Relaxed structures: HgO

In HgO, every Hg atom was replaced by Zn or Cd. Each began in the structure of HgO, and the atoms and the lattice relaxed within its symmetry.

HgO (P3221), relaxed in vdW-DF-cx (Quantum ESPRESSO):
{"group": "P3_221", "cell": {"a": 3.609, "c": 8.77}, "sites": [["Hg", "3a", 0, 0.2383, "1/3"], ["O", "3b", 0, 0.5425, "5/6"]]}

ZnO (Fm-3m), relaxed in vdW-DF-cx (Quantum ESPRESSO):
{"group": "Fm-3m", "cell": {"a": 4.274}, "sites": [["O", "4a", 0, 0, 0], ["Zn", "4b", 0, 0, 0.5]]}
